Orthorhombic MgPb2Zn3Te6 from first principles

MgPb2Zn3Te6 was derived from MgCd2Zn3Te6 (Pmm2; itself made from CdTe by substitution) by replacing Cd by Pb.

The geometry is from HSE06 (our DFT code, 420 eV cutoff) under symmetry constraints. Values from r2SCAN (our DFT code) and the machine-learned potential PET-OMat-S follow a separate relaxation.

Computing times, on virtual CPUs of a shared AMD EPYC server
Method | k-points | One run
HSE06 (our DFT code) | 5×5×1 | 1.9 min on 2 CPUs
HSE06 (VASP) | 4×4×1 | not given
r2SCAN (our DFT code) | 5×5×1 | 82 s on 1 CPU
SCAN+rVV10 (VASP) | 5×5×1 | not given
SCAN (GPAW) | 5×5×1 | not given
DD-r2SCANH (our DFT code) | 3×3×1 | 71 s on 2 CPUs
PET-OMat-S | n/a | 1.2 s on 1 CPU
One run is the wall time to compute the 12-atom cell from scratch, at fixed geometry with those k-points, plus any analysis of its bands, orbitals and charges, which differs between methods. One run of DD-r2SCANH (our DFT code) leaves out the run for its permittivity. Semilocal runs correct the energies, forces and stresses of HSE06 (VASP) for a coarse k-mesh, and a single run's time leaves them out.

A machine-learned potential finds that this structure, once disturbed, distorts and gains at least 32 meV per atom. Spin-orbit coupling is left out of the properties listed below, though the crystal holds Pb and Te.

Property | Method and value
Band gap (eV) | HSE06 gives 1.25, r2SCAN gives 0.91
Formation energy (eV/atom) | HSE06 gives −0.512, r2SCAN gives −0.495, PET-OMat-S gives −0.417
Volume per atom (Å³) | HSE06 gives 35.31, r2SCAN gives 34.98, PET-OMat-S gives 36.00
Harmonic-mean electron mass (m_e) | r2SCAN gives 0.318
Harmonic-mean hole mass (m_e) | r2SCAN gives 0.60

In HSE06 the gap is indirect; the valence edge is mainly Te p. Local-orbital LDA in the program CP2K disagrees on the band gap, giving 0.57 eV. LDA in the program Quantum ESPRESSO disagrees on the band gap, giving 0.59 eV.

At 0 K, PBEsol in our DFT code finds it unstable, with imaginary vibration at the zone centre (down to 26i cm⁻¹).

The crystal is orthorhombic (Pmm2). Its primitive cell in POSCAR format:
MgPb2Zn3Te6
1.0
4.5307 0 0
0 4.5255 0
0 0 20.6642
Mg Zn Pb Te
1 3 2 6
Direct
0.5 0.5 0.8114
0.5 0.5 0.1693
0.5 0.5 0.5196
0 0 0.6613
0 0 0.9941
0 0 0.3444
0.5 0 0.2396
0 0.5 0.449
0.5 0 0.5902
0 0.5 0.7322
0.5 0 0.8901
0 0.5 0.0987